Relaxed structures: Sr2PdAg

The crystal structure of Sr2PdAg was changed from P21/m to P4/mmm or Fm-3m. The composition was held, and the atoms and the lattice relaxed within each structure's symmetry.

Sr2PdAg (P21/m), relaxed in PBEsol (VASP):
{"group": "P2_1/m", "cell": {"a": 6.156, "b": 4.597, "c": 8.482, "beta": 110.31}, "sites": [["Ag", "2e", 0.3561, 0.25, 0.2162], ["Pd", "2e", 0.3647, 0.25, 0.715], ["Sr", "2e", 0.2158, 0.75, 0.4348], ["Sr", "2e", 0.2269, 0.75, 0.9258]]}

Sr2PdAg (P4/mmm), relaxed in PBEsol (VASP):
{"group": "P4/mmm", "cell": {"a": 3.747, "c": 7.55}, "sites": [["Ag", "1d", 0.5, 0.5, 0.5], ["Pd", "1c", 0.5, 0.5, 0], ["Sr", "2g", 0, 0, 0.2349]]}

Sr2PdAg (Fm-3m), relaxed in PBEsol (VASP):
{"group": "Fm-3m", "cell": {"a": 7.493}, "sites": [["Ag", "4b", 0, 0, 0.5], ["Pd", "4a", 0, 0, 0], ["Sr", "8c", 0.25, 0.25, 0.25]]}
